Relaxed structures: Co3Ag2Cu2

Hydrostatic pressure was applied to Co3Ag2Cu2. The atoms and the lattice relaxed at each pressure.

Co3Ag2Cu2 (Cm), at 5 GPa, spin-polarized, relaxed in PBEsol (VASP):
{"group": "Cm", "cell": {"a": 11.116, "b": 2.589, "c": 6.297, "beta": 109.76}, "sites": [["Ag", "2a", 0.2116, 0.5, 0.1431], ["Ag", "2a", 0.3606, 0.5, 0.5698], ["Co", "2a", 0.0732, 0.5, 0.72], ["Co", "2a", 0.4426, 0, 0.2723], ["Co", "2a", 0.4924, 0.5, 0.9973], ["Cu", "2a", 0.1357, 0, 0.442], ["Cu", "2a", 0.2839, 0, 0.8554]]}

Co3Ag2Cu2 (Cm), at 10 GPa, spin-polarized, relaxed in PBEsol (VASP):
{"group": "Cm", "cell": {"a": 10.999, "b": 2.573, "c": 6.247, "beta": 109.73}, "sites": [["Ag", "2a", 0.2115, 0.5, 0.1432], ["Ag", "2a", 0.3606, 0.5, 0.57], ["Co", "2a", 0.0735, 0.5, 0.7198], ["Co", "2a", 0.4422, 0, 0.2726], ["Co", "2a", 0.4924, 0.5, 0.9973], ["Cu", "2a", 0.1358, 0, 0.4416], ["Cu", "2a", 0.284, 0, 0.8555]]}

Co3Ag2Cu2 (Cm), at 15 GPa, spin-polarized, relaxed in PBEsol (VASP):
{"group": "Cm", "cell": {"a": 10.891, "b": 2.558, "c": 6.202, "beta": 109.65}, "sites": [["Ag", "2a", 0.2116, 0.5, 0.1433], ["Ag", "2a", 0.3606, 0.5, 0.5699], ["Co", "2a", 0.0737, 0.5, 0.7202], ["Co", "2a", 0.442, 0, 0.2726], ["Co", "2a", 0.4923, 0.5, 0.9969], ["Cu", "2a", 0.1359, 0, 0.4416], ["Cu", "2a", 0.284, 0, 0.8555]]}
